Relaxed structures: YVO4

In YVO4, a fraction x of the Y atoms was replaced by Sc. Every composition used one cell of 12 atoms with 2 of these sites, and the atoms and the lattice relaxed.

YVO4 (I41/amd), relaxed in GAM (VASP):
{"group": "I4_1/amd", "origin": 2, "cell": {"a": 7.197, "c": 6.356}, "sites": [["O", "16h", 0, 0.066, 0.702], ["V", "4a", 0, 0.25, 0.875], ["Y", "4b", 0, 0.25, 0.375]]}

YScV2O8 (I-4m2), relaxed in PBEsol (VASP):
{"group": "I-4m2", "cell": {"a": 6.957, "c": 6.153}, "sites": [["O", "8i", 0, 0.193, 0.3271], ["O", "8i", 0, 0.316, 0.9327], ["Sc", "2c", 0, 0.5, 0.25], ["V", "2b", 0, 0, 0.5], ["V", "2d", 0, 0.5, 0.75], ["Y", "2a", 0, 0, 0]]}

YScV2O8 (I-4m2), relaxed in GAM (VASP):
{"group": "I-4m2", "cell": {"a": 7.041, "c": 6.269}, "sites": [["O", "8i", 0, 0.1919, 0.3289], ["O", "8i", 0, 0.3165, 0.9297], ["Sc", "2c", 0, 0.5, 0.25], ["V", "2b", 0, 0, 0.5], ["V", "2d", 0, 0.5, 0.75], ["Y", "2a", 0, 0, 0]]}

ScVO4 (I41/amd), relaxed in r2SCAN (VASP):
{"group": "I4_1/amd", "origin": 2, "cell": {"a": 6.798, "c": 6.132}, "sites": [["O", "16h", 0, 0.0571, 0.6968], ["Sc", "4b", 0, 0.25, 0.375], ["V", "4a", 0, 0.25, 0.875]]}

ScVO4 (I41/amd), relaxed in GAM (VASP):
{"group": "I4_1/amd", "origin": 2, "cell": {"a": 6.851, "c": 6.216}, "sites": [["O", "16h", 0, 0.0568, 0.6989], ["Sc", "4b", 0, 0.25, 0.375], ["V", "4a", 0, 0.25, 0.875]]}
